Relaxed structures: Sr3ZrAl2O9

In Sr3ZrAl2O9, a fraction x of the Sr atoms was replaced by Ba. Every composition used one cell of 15 atoms with 3 of these sites, and the atoms and the lattice relaxed.

Sr3ZrAl2O9 (P-3m1), relaxed in LDA (Quantum ESPRESSO):
{"group": "P-3m1", "cell": {"a": 5.453, "c": 6.724}, "sites": [["Al", "2d", "1/3", "2/3", 0.8425], ["O", "3e", 0, 0.5, 0], ["O", "6i", 0.1741, 0.3483, 0.6795], ["Sr", "1a", 0, 0, 0], ["Sr", "2d", "1/3", "2/3", 0.321], ["Zr", "1b", 0, 0, 0.5]]}

Sr3ZrAl2O9 (P-3m1), relaxed in MS-B86bl (VASP):
{"group": "P-3m1", "cell": {"a": 5.573, "c": 6.862}, "sites": [["Al", "2d", "1/3", "2/3", 0.8402], ["O", "3e", 0, 0.5, 0], ["O", "6i", 0.1737, 0.3475, 0.6786], ["Sr", "1a", 0, 0, 0], ["Sr", "2d", "1/3", "2/3", 0.3209], ["Zr", "1b", 0, 0, 0.5]]}

Sr3ZrAl2O9 (P-3m1), relaxed in HSEsol (our DFT code):
{"group": "P-3m1", "cell": {"a": 5.47, "c": 6.743}, "sites": [["Al", "2d", "1/3", "2/3", 0.841], ["O", "3e", 0, 0.5, 0], ["O", "6i", 0.1739, 0.3478, 0.6793], ["Sr", "1a", 0, 0, 0], ["Sr", "2d", "1/3", "2/3", 0.32], ["Zr", "1b", 0, 0, 0.5]]}

Sr3ZrAl2O9 (P-3m1), relaxed in optB88-vdW (SIESTA):
{"group": "P-3m1", "cell": {"a": 5.568, "c": 6.849}, "sites": [["Al", "2d", "1/3", "2/3", 0.8418], ["O", "3e", 0, 0.5, 0], ["O", "6i", 0.1737, 0.3475, 0.6781], ["Sr", "1a", 0, 0, 0], ["Sr", "2d", "1/3", "2/3", 0.3239], ["Zr", "1b", 0, 0, 0.5]]}

BaSr2ZrAl2O9 (P-3m1), relaxed in PBEsol (our DFT code):
{"group": "P-3m1", "cell": {"a": 5.551, "c": 6.833}, "sites": [["Al", "2d", "1/3", "2/3", 0.8391], ["Ba", "1a", 0, 0, 0], ["O", "3e", 0, 0.5, 0], ["O", "6i", 0.1754, 0.3509, 0.6741], ["Sr", "2d", "1/3", "2/3", 0.3255], ["Zr", "1b", 0, 0, 0.5]]}

BaSr2ZrAl2O9 (P-3m1), relaxed in LDA (Quantum ESPRESSO):
{"group": "P-3m1", "cell": {"a": 5.505, "c": 6.775}, "sites": [["Al", "2d", "1/3", "2/3", 0.8398], ["Ba", "1a", 0, 0, 0], ["O", "3e", 0, 0.5, 0], ["O", "6i", 0.1759, 0.3518, 0.6739], ["Sr", "2d", "1/3", "2/3", 0.3262], ["Zr", "1b", 0, 0, 0.5]]}

BaSr2ZrAl2O9 (P-3m1), relaxed in MS-B86bl (VASP):
{"group": "P-3m1", "cell": {"a": 5.62, "c": 6.909}, "sites": [["Al", "2d", "1/3", "2/3", 0.8375], ["Ba", "1a", 0, 0, 0], ["O", "3e", 0, 0.5, 0], ["O", "6i", 0.1752, 0.3503, 0.674], ["Sr", "2d", "1/3", "2/3", 0.325], ["Zr", "1b", 0, 0, 0.5]]}

BaSr2ZrAl2O9 (P-3m1), relaxed in HSE06 (our DFT code):
{"group": "P-3m1", "cell": {"a": 5.563, "c": 6.848}, "sites": [["Al", "2d", "1/3", "2/3", 0.837], ["Ba", "1a", 0, 0, 0], ["O", "3e", 0, 0.5, 0], ["O", "6i", 0.1753, 0.3506, 0.6739], ["Sr", "2d", "1/3", "2/3", 0.3273], ["Zr", "1b", 0, 0, 0.5]]}

BaSr2ZrAl2O9 (P-3m1), relaxed in HSEsol (our DFT code):
{"group": "P-3m1", "cell": {"a": 5.518, "c": 6.794}, "sites": [["Al", "2d", "1/3", "2/3", 0.8382], ["Ba", "1a", 0, 0, 0], ["O", "3e", 0, 0.5, 0], ["O", "6i", 0.1755, 0.351, 0.674], ["Sr", "2d", "1/3", "2/3", 0.3277], ["Zr", "1b", 0, 0, 0.5]]}

BaSr2ZrAl2O9 (P-3m1), relaxed in optB88-vdW (SIESTA):
{"group": "P-3m1", "cell": {"a": 5.621, "c": 6.904}, "sites": [["Al", "2d", "1/3", "2/3", 0.839], ["Ba", "1a", 0, 0, 0], ["O", "3e", 0, 0.5, 0], ["O", "6i", 0.1752, 0.3505, 0.6732], ["Sr", "2d", "1/3", "2/3", 0.327], ["Zr", "1b", 0, 0, 0.5]]}

Ba2SrZrAl2O9 (P-3m1), relaxed in PBEsol (our DFT code):
{"group": "P-3m1", "cell": {"a": 5.599, "c": 6.859}, "sites": [["Al", "2d", "1/3", "2/3", 0.8409], ["Ba", "2d", "1/3", "2/3", 0.3249], ["O", "3e", 0, 0.5, 0], ["O", "6i", 0.1721, 0.3442, 0.6812], ["Sr", "1a", 0, 0, 0], ["Zr", "1b", 0, 0, 0.5]]}

Ba2SrZrAl2O9 (P-3m1), relaxed in HSE06 (our DFT code):
{"group": "P-3m1", "cell": {"a": 5.614, "c": 6.873}, "sites": [["Al", "2d", "1/3", "2/3", 0.8382], ["Ba", "2d", "1/3", "2/3", 0.3235], ["O", "3e", 0, 0.5, 0], ["O", "6i", 0.1719, 0.3437, 0.6813], ["Sr", "1a", 0, 0, 0], ["Zr", "1b", 0, 0, 0.5]]}

Ba3ZrAl2O9 (P-3m1), relaxed in PBEsol (our DFT code):
{"group": "P-3m1", "cell": {"a": 5.635, "c": 6.924}, "sites": [["Al", "2d", "1/3", "2/3", 0.8379], ["Ba", "1a", 0, 0, 0], ["Ba", "2d", "1/3", "2/3", 0.3257], ["O", "3e", 0, 0.5, 0], ["O", "6i", 0.1735, 0.347, 0.6766], ["Zr", "1b", 0, 0, 0.5]]}

Ba3ZrAl2O9 (P-3m1), relaxed in MS-B86bl (VASP):
{"group": "P-3m1", "cell": {"a": 5.702, "c": 7.004}, "sites": [["Al", "2d", "1/3", "2/3", 0.8361], ["Ba", "1a", 0, 0, 0], ["Ba", "2d", "1/3", "2/3", 0.3252], ["O", "3e", 0, 0.5, 0], ["O", "6i", 0.1734, 0.3467, 0.6763], ["Zr", "1b", 0, 0, 0.5]]}

Ba3ZrAl2O9 (P-3m1), relaxed in HSE06 (our DFT code):
{"group": "P-3m1", "cell": {"a": 5.652, "c": 6.948}, "sites": [["Al", "2d", "1/3", "2/3", 0.8348], ["Ba", "1a", 0, 0, 0], ["Ba", "2d", "1/3", "2/3", 0.3253], ["O", "3e", 0, 0.5, 0], ["O", "6i", 0.1733, 0.3467, 0.6764], ["Zr", "1b", 0, 0, 0.5]]}

Ba3ZrAl2O9 (P-3m1), relaxed in optB88-vdW (SIESTA):
{"group": "P-3m1", "cell": {"a": 5.713, "c": 7.011}, "sites": [["Al", "2d", "1/3", "2/3", 0.8379], ["Ba", "1a", 0, 0, 0], ["Ba", "2d", "1/3", "2/3", 0.3269], ["O", "3e", 0, 0.5, 0], ["O", "6i", 0.1731, 0.3462, 0.6758], ["Zr", "1b", 0, 0, 0.5]]}
